AlGeTe3 (P21/m)

This crystal was built from InGeTe3 (P21/m) by replacing In by Al.

Method
Structure relaxed by PBEsol in the program VASP.

Computing times, on virtual CPUs of a shared Intel Xeon server
Method | k-points | One run
PBEsol (VASP) | 6×8×3 | 3.3 min on 2 CPUs
r2SCAN (VASP) | 6×8×3 | 4 min on 6 CPUs
One run is the wall time to compute the 10-atom cell from scratch, at fixed geometry with those k-points, plus any analysis of its bands, orbitals and charges, which differs between methods.

The density of states is a broadened average over interpolated bands, and can be 20% or more from the value at the Fermi level itself.

Structure
The crystal is monoclinic (P21/m). Its primitive cell in POSCAR format:
AlGeTe3
1.0
6.0028 0 0.1615
0 3.9355 0
-0.282 0 12.3171
Ge Al Te
2 2 6
Direct
0.7862 0.75 0.9275
0.2138 0.25 0.0725
0.0359 0.75 0.3931
0.9641 0.25 0.6069
0.2426 0.75 0.9069
0.7574 0.25 0.0931
0.2559 0.75 0.5844
0.7441 0.25 0.4156
0.3232 0.75 0.2367
0.6768 0.25 0.7633

Properties
Method | Formation energy (eV/atom) | Volume per atom (Å³) | Density of states at E_F (states/eV per atom)
PBEsol | −0.158 | 29.12 | 0.37

It has no band gap in PBEsol, and the states at the Fermi level are mainly Te p. The machine-learned potential PET-OMat-S has no result, as it relaxes the crystal to another structure.